Tetragonal In4Sn2SeS from first principles

In4Sn2SeS was built from In2SnSe (I-42d) by replacing 50% of the Se by S in an ordered pattern.

Method
Our DFT code relaxed the cell in r2SCAN, with our DFT code's soft PAW datasets, plane waves to 500 eV, Gaussian smearing of 0.02 eV. A copy was also relaxed with PBEsol (our DFT code), the machine-learned potential PET-OMAD-S and the hybrid HSE06 (VASP).

Computing times, on virtual CPUs of a shared AMD EPYC server
Method | k-points | One run
r2SCAN (our DFT code) | 5×5×5 | 80 s on 1 CPU
PBEsol (our DFT code) | 5×5×5 | 58 s on 1 CPU
r2SCAN+rVV10 (our DFT code) | 5×5×5 | 64 s on 2 CPUs
HSE06 (VASP) | 3×3×3 | not given
PBE0-1/3 (VASP) | 3×3×3 | not given
PET-OMAD-S | n/a | under 1 s on 1 CPU
One run is the wall time to compute the 8-atom cell from scratch, at fixed geometry with those k-points, plus any analysis of its bands, orbitals and charges, which differs between methods. Semilocal runs correct the energies, forces and stresses of HSE06 (VASP) and PBE0-1/3 (VASP) for a coarse k-mesh, and a single run's time leaves them out.

The formation energy's elemental references include the S8 molecule.

Structure
The crystal is tetragonal, I-4 (No. 82), with a = 6.307 Å, c = 12.906 Å. Its sites are S 2d (1/2, 0, 1/4); Se 2b (0, 0, 1/2); In 8g (0.258, 0.241, 0.3722); Sn 2c (0, 1/2, 1/4), 2a (0, 0, 0).

Stability
At 0 K, r2SCAN finds no imaginary vibration at the zone centre.

Properties
Property | r2SCAN | PBEsol | PET-OMAD-S | HSE06
Formation energy (eV/atom) | −0.311 | −0.179 | −0.185 | −0.256
Volume per atom (Å³) | 32.09 | 31.54 | 31.47 | 31.95
Bulk modulus (GPa) | n/a | 41 | 40 | n/a
Shear modulus (GPa) | n/a | 16 | 14 | n/a
Debye temperature from elasticity (K) | n/a | 182 | 169 | n/a

It has no band gap in r2SCAN. BEEF-vdW in the program VASP disagrees on the volume per atom, giving 34.52 Å³.